Trigonal Mo3Ru3Ga2 from first principles

This crystal was built from V3Ru3Ga2 (R3m) by replacing V by Mo.

Method
The geometry is from r2SCAN (our DFT code, 500 eV cutoff) under symmetry constraints. Values from the hybrid HSE06 (our DFT code), PBEsol (our DFT code) and the machine-learned potential PET-MAD-S 1.6 follow a separate relaxation.

Computing times, on virtual CPUs of a shared AMD EPYC server
Method | k-points | One run
r2SCAN (our DFT code) | 11×11×11 | 3 min on 1 CPU
r2SCAN (VASP) | 11×11×11 | not given
PBEsol (our DFT code) | 11×11×11 | 2 min on 1 CPU
r2SCAN-L (VASP) | 11×11×11 | not given
r2SCAN+SOC (our DFT code) | 11×11×11 | 2.9 min on 2 CPUs
HSE06 (our DFT code) | 9×9×9 | 75 s on 12 CPUs
PET-MAD-S 1.6 | n/a | under 1 s on 1 CPU
One run is the wall time to compute the 8-atom cell from scratch, at fixed geometry with those k-points, plus any analysis of its bands, orbitals and charges, which differs between methods.

HSE06 tends to make a metal's bands too wide and its moments too large, so a GGA is often nearer to measurement. The density of states is a broadened average over interpolated bands, and can be 20% or more from the value at the Fermi level itself. A review of the runs doubts the density of states from PBEsol (our DFT code), r2SCAN (our DFT code), r2SCAN-L (VASP) and r2SCAN+SOC (our DFT code), as the average over energy may be far from the value at the Fermi level itself, and can even change the other way.

Structure
The crystal is trigonal (R3m). Its primitive cell in extended XYZ format, in Å:
8
Lattice="-2.1685 3.756 0 2.1685 3.756 0 -2.1685 -1.252 -7.0824" pbc="T T T"
Mo -2.169 3.756 -0.009
Mo -2.169 3.756 -2.61
Mo 0 5.008 -3.525
Ga -2.169 3.756 -5.291
Ga 0 2.504 -1.735
Ru 0 5.008 -0.822
Ru -2.169 1.252 -6.181
Ru 0 2.504 -4.431

Properties
Method | Formation energy (eV/atom) | Volume per atom (Å³) | Bulk modulus (GPa) | Density of states at E_F (states/eV per atom)
r2SCAN | −0.159 | 14.42 | n/a | 0.34
HSE06 | −0.243 | 14.25 | n/a | 0.15
PBEsol | −0.115 | 14.21 | n/a | 0.51
PET-MAD-S 1.6 | −0.172 | 14.46 | 245 | n/a

It has no band gap in r2SCAN, and the states at the Fermi level are mainly Mo d and Ru d. It has none in HSE06 either.

Stability
At 0 K, PET-MAD-S 1.6 finds no imaginary vibration in a supercell of 32 atoms.